Orthorhombic CsMgCuSe2 from first principles

The starting structure is a calculated one from the Open Quantum Materials Database.

How was it computed?
We optimised the atoms and lattice with plane-wave HSE06 in our DFT code, keeping the symmetry. For comparison we relaxed it with r2SCAN (our DFT code) and the machine-learned potential PET-OMat-S.

Computing times, on virtual CPUs of a shared AMD EPYC server
Method | k-points | One run
HSE06 (our DFT code) | 4×4×4 | 76 s on 4 CPUs
r2SCAN (our DFT code) | 4×4×4 | 57 s on 1 CPU
mBJ (VASP) | 4×4×4 | not given
DD-RSH-CAM (VASP) | 2×2×2 | not given
PET-OMat-S | n/a | under 1 s on 1 CPU
One run is the wall time to compute the 10-atom cell from scratch, at fixed geometry with those k-points, plus any analysis of its bands, orbitals and charges, which differs between methods. One run of DD-RSH-CAM (VASP) leaves out the run for its permittivity.

What does the calculation predict?
Band gap (eV): HSE06 gives 3.38, r2SCAN gives 2.42
Formation energy (eV/atom): HSE06 gives −1.112, r2SCAN gives −1.118, PET-OMat-S gives −0.955
Volume per atom (Å³): HSE06 gives 29.59, r2SCAN gives 28.98, PET-OMat-S gives 29.71
Bulk modulus (GPa): PET-OMat-S gives 18
Harmonic-mean electron mass (m_e): r2SCAN gives 0.399
Shear modulus (GPa): PET-OMat-S gives 9

In HSE06 the gap is direct. LDA in the program VASP disagrees on the volume per atom, giving 26.41 Å³. The hybrid DD-RSH-CAM in the program VASP disagrees on the band gap, giving 4.39 eV.

What is known of its stability?
At 0 K, HSE06 finds no imaginary vibration at the zone centre, though PBEsol in our DFT code finds it unstable, with imaginary vibration at the zone centre (down to 52i cm⁻¹).

Where are the atoms?
The crystal is orthorhombic (Cmme). Its primitive cell in extended XYZ format, in Å:
10
Lattice="3.2686 -7.3918 0 3.2686 7.3918 0 0 0 6.1247" pbc="T T T"
Mg 1.634 0 3.062
Mg 4.903 0 3.062
Cu 0 0 0
Cu 3.269 0 0
Se 3.269 -5.881 4.41
Se 3.269 5.881 1.714
Se 3.269 -1.511 4.41
Se 3.269 1.511 1.714
Cs 3.269 -3.696 1.423
Cs 3.269 3.696 4.702